YSbO4 (I41/a)

This crystal was derived from LaSbO4 (I41/a) by replacing La by Y.

We optimised the atoms and lattice with plane-wave HSE06, keeping the symmetry. For comparison we relaxed it with r2SCAN, the machine-learned potential MACE-MPA-0 and r2SCAN+D3(BJ).

Computing times, on virtual CPUs of a shared AMD EPYC server
Method | k-points | One run
HSE06 | 6×6×6 | 77 s on 4 CPUs
r2SCAN | 6×6×6 | 48 s on 1 CPU
r2SCAN+D3(BJ) | 6×6×6 | 30 s on 1 CPU
HISS | 3×3×3 | 71 s on 1 CPU
MACE-MPA-0 | n/a | under 1 s on 1 CPU
One run is the wall time to compute the 12-atom cell from scratch, at fixed geometry with those k-points, plus any analysis of its bands, orbitals and charges, which differs between methods. Semilocal runs correct the energies, forces and stresses of HISS for a coarse k-mesh, and a single run's time leaves them out.

A machine-learned potential finds that this structure, once disturbed, distorts and gains at least 22 meV per atom. Spin-orbit coupling is left out of the properties listed below, though the crystal holds Sb.

Band gap (eV): HSE06 gives 4.54, r2SCAN gives 3.31, r2SCAN+D3(BJ) gives 3.35
Formation energy (eV/atom): HSE06 gives −2.420, r2SCAN gives −2.580, MACE-MPA-0 gives −2.506, r2SCAN+D3(BJ) gives −2.630
Volume per atom (Å³): HSE06 gives 12.51, r2SCAN gives 12.58, MACE-MPA-0 gives 13.00, r2SCAN+D3(BJ) gives 12.45
Mean static permittivity: r2SCAN+D3(BJ) gives 25.4
Harmonic-mean electron mass (m_e): r2SCAN gives 0.427, r2SCAN+D3(BJ) gives 0.430
Mean electronic permittivity: r2SCAN+D3(BJ) gives 4.08

In HSE06 the gap is direct. PBEsol in a DFT program disagrees on the mean static permittivity, giving 34.6. The hybrid HISS in a DFT program disagrees on the band gap, giving 5.78 eV.

At 0 K, HSE06 finds no imaginary vibration at the zone centre, though PBEsol in a DFT program finds it unstable against strain.

Tetragonal, I41/a (No. 88, origin choice 1), with a = 5.202 Å, c = 11.098 Å
O 16f (0.247, 0.320, 0.0881)
Sb 4b (0, 0, 1/2)
Y 4a (0, 0, 0)

Y has 8 O at 2.32 to 2.40 Å; Sb has 4 O at 1.89 Å.